Relaxed structures: Au3Ni5

In Au3Ni5, the spins of the Ni atoms were started parallel, alternating in sign from one plane of Ni to the next, or absent. The atoms, the lattice and the sizes of the moments relaxed in each state.

Au3Ni5 (I-4m2), spins ferromagnetic, relaxed in r2SCAN:
{"group": "I-4m2", "cell": {"a": 3.708, "c": 15.352}, "sites": [["Au", "2b", 0, 0, 0.5], ["Au", "4f", 0, 0.5, 0.6318], ["Ni", "2a", 0, 0, 0], ["Ni", "4e", 0, 0, 0.2504], ["Ni", "4f", 0, 0.5, 0.1342]]}

Au3Ni5 (I-4m2), spins ferromagnetic, relaxed in PBEsol:
{"group": "I-4m2", "cell": {"a": 3.693, "c": 15.145}, "sites": [["Au", "2b", 0, 0, 0.5], ["Au", "4f", 0, 0.5, 0.6317], ["Ni", "2a", 0, 0, 0], ["Ni", "4e", 0, 0, 0.2502], ["Ni", "4f", 0, 0.5, 0.1335]]}

Au3Ni5 (I-4m2), spins ferromagnetic, relaxed in r2SCAN+rVV10:
{"group": "I-4m2", "cell": {"a": 3.693, "c": 15.269}, "sites": [["Au", "2b", 0, 0, 0.5], ["Au", "4f", 0, 0.5, 0.6318], ["Ni", "2a", 0, 0, 0], ["Ni", "4e", 0, 0, 0.2504], ["Ni", "4f", 0, 0.5, 0.1339]]}

Au3Ni5 (I-4m2), no spin, relaxed in r2SCAN:
{"group": "I-4m2", "cell": {"a": 3.703, "c": 15.277}, "sites": [["Au", "2b", 0, 0, 0.5], ["Au", "4f", 0, 0.5, 0.6322], ["Ni", "2a", 0, 0, 0], ["Ni", "4e", 0, 0, 0.2503], ["Ni", "4f", 0, 0.5, 0.1339]]}

Au3Ni5 (I-4m2), no spin, relaxed in PBEsol:
{"group": "I-4m2", "cell": {"a": 3.688, "c": 15.151}, "sites": [["Au", "2b", 0, 0, 0.5], ["Au", "4f", 0, 0.5, 0.6319], ["Ni", "2a", 0, 0, 0], ["Ni", "4e", 0, 0, 0.2502], ["Ni", "4f", 0, 0.5, 0.1329]]}

Au3Ni5 (I-4m2), no spin, relaxed in r2SCAN+rVV10:
{"group": "I-4m2", "cell": {"a": 3.688, "c": 15.203}, "sites": [["Au", "2b", 0, 0, 0.5], ["Au", "4f", 0, 0.5, 0.6321], ["Ni", "2a", 0, 0, 0], ["Ni", "4e", 0, 0, 0.2503], ["Ni", "4f", 0, 0.5, 0.1336]]}
